Au2CdSnO4 (P4mm)

This crystal was derived from Cu2ZnSnO4 (P4mm; itself made from SnO by substitution) by replacing Zn by Cd, then replacing Cu by Au.

Our DFT code relaxed the cell in rVV10, with our DFT code's soft PAW datasets, plane waves to 420 eV, Gaussian smearing of 0.1 eV.

Computing times, on virtual CPUs of a shared Intel Xeon (Granite Rapids) server
Method | k-points | One run
rVV10 (our DFT code) | 9×9×4 | 78 s on 1 CPU
r2SCAN (VASP) | 9×9×4 | not given
HSE06 (our DFT code) | 5×5×3 | 3.5 min on 2 CPUs
One run is the wall time to compute the 8-atom cell from scratch, at fixed geometry with those k-points, plus any analysis of its bands, orbitals and charges, which differs between methods.

A machine-learned potential finds that this structure, once disturbed, distorts and gains at least 113 meV per atom. The density of states is a broadened average over interpolated bands, and can be 20% or more from the value at the Fermi level itself. The geometry comes from the rVV10 functional, which tends to make lattice constants too large, by up to about 3%.

The crystal is tetragonal (P4mm). Its primitive cell in extended XYZ format, in Å:
8
Lattice="4.3071 0 0 0 4.3071 0 0 0 7.0332" pbc="T T T"
O 2.154 0 0.104
O 0 2.154 0.104
O 2.154 0 3.331
O 0 2.154 3.331
Au 0 0 0.537
Au 2.154 2.154 2.961
Cd 2.154 2.154 6.452
Sn 0 0 4.28

Property | rVV10
Formation energy (eV/atom) | −0.459
Volume per atom (Å³) | 16.31
Density of states at E_F (states/eV per atom) | 0.25

It has no band gap in rVV10, and the states at the Fermi level are mainly O p and Au d.